Computed properties of Ta2SnS4Se2 (P3m1)

This crystal was built from Ta2MoS4Se2 (P3m1) by replacing Mo by Sn.

Method
We optimised the atoms and lattice with plane-wave r2SCAN+D3(BJ) in VASP, keeping the symmetry. We then ran the hybrid HSE06+D3(BJ) (VASP) on the result. For comparison we relaxed it with rev-vdW-DF2 (VASP) and BEEF-vdW (VASP).

Computing times, on virtual CPUs of a shared Intel Xeon server
Method | k-points | One run
r2SCAN+D3(BJ) (VASP) | 10×10×2 | 3 min on 2 CPUs
rev-vdW-DF2 (VASP) | 10×10×2 | 2.1 min on 4 CPUs
BEEF-vdW (VASP) | 10×10×2 | 2 min on 8 CPUs
r2SCAN+rVV10 (VASP) | 10×10×2 | 30 min on 1 CPU
HSE06+D3(BJ) (VASP) | 10×10×2 | 31 min on 16 CPUs
One run is the wall time to compute the 9-atom cell from scratch, at fixed geometry with those k-points, plus any analysis of its bands, orbitals and charges, which differs between methods. HSE06+D3(BJ) (VASP) takes its exact exchange from every second k-point along each axis.

A machine-learned potential finds that this structure, once disturbed, distorts and gains at least 7 meV per atom. The formation energy's elemental references include the S8 molecule. HSE06+D3(BJ) tends to make a metal's bands too wide and its moments too large, so a GGA is often nearer to measurement. BEEF-vdW is a GGA with nonlocal correlation for dispersion forces, fitted with surface chemistry in mind. The density of states is a broadened average over interpolated bands, and can be 20% or more from the value at the Fermi level itself.

Properties
Property | r2SCAN+D3(BJ) | HSE06+D3(BJ) | rev-vdW-DF2 | BEEF-vdW
Formation energy (eV/atom) | −0.790 | n/a | −0.740 | n/a
Volume per atom (Å³) | 21.90 | n/a | 21.53 | 23.50
Density of states at E_F (states/eV per atom) | 0.64 | 0.40 | 0.78 | 0.80

It has no band gap in r2SCAN+D3(BJ), and the states at the Fermi level are mainly Ta d. It has none in HSE06+D3(BJ) either.

Structure
Trigonal, P3m1 (No. 156), with a = 3.443 Å, c = 19.192 Å
S 1a (0, 0, 0.2422), 1a (0, 0, 0.4000), 1b (1/3, 2/3, 0.0833), 1b (1/3, 2/3, 0.9254)
Se 1b (1/3, 2/3, 0.5538), 1b (1/3, 2/3, 0.7389)
Sn 1a (0, 0, 0.6462)
Ta 1a (0, 0, 0.0046), 1b (1/3, 2/3, 0.3211)